Relaxed structures: CsAuTe

Films of CsAuTe with (001) faces were cut to different thicknesses. Each has the bulk's composition, and bare surfaces. The in-plane lattice was held at the bulk's, and all atoms relaxed.

The (001) surface of CsAuTe (Pmma), 7.3 Å film, relaxed in HSE06:
6
Lattice="6.336 0 0 0 5.4348 0 0 0 17.3225" pbc="T T F"
Cs 1.584 0 6.559
Te 4.752 2.717 6.586
Au 0 2.717 8.661
Au 3.168 2.717 8.661
Te 1.584 2.717 10.736
Cs 4.752 0 10.764

The (001) surface of CsAuTe (Pmma), 7.3 Å film, relaxed in PBEsol:
6
Lattice="5.8876 0 0 0 5.3928 0 0 0 17.3225" pbc="T T F"
Te 4.416 2.696 6.505
Cs 1.472 0 6.561
Au 0 2.696 8.661
Au 2.944 2.696 8.661
Cs 4.416 0 10.762
Te 1.472 2.696 10.817

The (001) surface of CsAuTe (Pmma), 7.3 Å film, relaxed in r2SCAN:
6
Lattice="6.2486 0 0 0 5.397 0 0 0 17.3225" pbc="T T F"
Cs 1.562 0 6.602
Te 4.686 2.698 6.563
Au 0 2.698 8.661
Au 3.124 2.698 8.661
Cs 4.686 0 10.721
Te 1.562 2.698 10.759

The (001) surface of CsAuTe (Pmma), 14.5 Å film, relaxed in HSE06:
12
Lattice="6.336 0 0 0 5.4348 0 0 0 24.5831" pbc="T T F"
Cs 1.584 0 6.526
Te 4.752 2.717 6.536
Au 3.182 2.717 8.621
Au 6.322 2.717 8.621
Te 1.584 2.717 10.684
Cs 4.752 0 10.769
Cs 1.584 0 13.814
Te 4.752 2.717 13.899
Au 0.014 2.717 15.962
Au 3.154 2.717 15.962
Te 1.584 2.717 18.047
Cs 4.752 0 18.057

The (001) surface of CsAuTe (Pmma), 14.5 Å film, relaxed in PBEsol:
12
Lattice="5.8876 0 0 0 5.3928 0 0 0 24.5831" pbc="T T F"
Te 4.416 2.696 6.503
Cs 1.472 0 6.562
Au 2.946 2.696 8.663
Au 5.885 2.696 8.663
Cs 4.416 0 10.748
Te 1.472 2.696 10.821
Cs 1.472 0 13.836
Te 4.416 2.696 13.763
Au 0.002 2.696 15.92
Au 2.941 2.696 15.92
Cs 4.416 0 18.021
Te 1.472 2.696 18.08

The (001) surface of CsAuTe (Pmma), 14.5 Å film, relaxed in r2SCAN:
12
Lattice="6.2486 0 0 0 5.397 0 0 0 24.5831" pbc="T T F"
Te 4.686 2.698 6.538
Cs 1.562 0 6.598
Au 3.141 2.698 8.649
Au 6.231 2.698 8.649
Cs 4.686 0 10.741
Te 1.562 2.698 10.734
Cs 1.562 0 13.842
Te 4.686 2.698 13.849
Au 0.017 2.698 15.934
Au 3.107 2.698 15.934
Cs 4.686 0 17.985
Te 1.562 2.698 18.045

The (001) surface of CsAuTe (Pmma), 21.8 Å film, relaxed in HSE06:
18
Lattice="6.336 0 0 0 5.4348 0 0 0 31.8438" pbc="T T F"
Cs 1.584 0 6.478
Te 4.752 2.717 6.484
Au 3.186 2.717 8.572
Au 6.318 2.717 8.572
Te 1.584 2.717 10.634
Cs 4.752 0 10.719
Cs 1.584 0 13.773
Te 4.752 2.717 13.848
Au 0 2.717 15.922
Au 3.168 2.717 15.922
Te 1.584 2.717 17.996
Cs 4.752 0 18.07
Cs 1.584 0 21.125
Te 4.752 2.717 21.21
Au 0.018 2.717 23.272
Au 3.15 2.717 23.272
Cs 4.752 0 25.366
Te 1.584 2.717 25.36

The (001) surface of CsAuTe (Pmma), 21.8 Å film, relaxed in PBEsol:
18
Lattice="5.8876 0 0 0 5.3928 0 0 0 31.8438" pbc="T T F"
Te 4.416 2.696 6.504
Cs 1.472 0 6.562
Au 2.946 2.696 8.663
Au 5.885 2.696 8.663
Cs 4.416 0 10.746
Te 1.472 2.696 10.821
Cs 1.472 0 13.837
Te 4.416 2.696 13.761
Au 0 2.696 15.922
Au 2.944 2.696 15.922
Cs 4.416 0 18.007
Te 1.472 2.696 18.083
Te 4.416 2.696 21.022
Cs 1.472 0 21.098
Au 0.002 2.696 23.18
Au 2.941 2.696 23.18
Cs 4.416 0 25.281
Te 1.472 2.696 25.34

The (001) surface of CsAuTe (Pmma), 21.8 Å film, relaxed in r2SCAN:
18
Lattice="6.2486 0 0 0 5.397 0 0 0 31.8438" pbc="T T F"
Te 4.686 2.698 6.516
Cs 1.562 0 6.568
Au 3.135 2.698 8.622
Au 6.238 2.698 8.622
Cs 4.686 0 10.713
Te 1.562 2.698 10.711
Cs 1.562 0 13.831
Te 4.686 2.698 13.824
Au 0 2.698 15.922
Au 3.124 2.698 15.922
Cs 4.686 0 18.013
Te 1.562 2.698 18.02
Cs 1.562 0 21.131
Te 4.686 2.698 21.133
Au 0.011 2.698 23.222
Au 3.113 2.698 23.222
Cs 4.686 0 25.276
Te 1.562 2.698 25.328
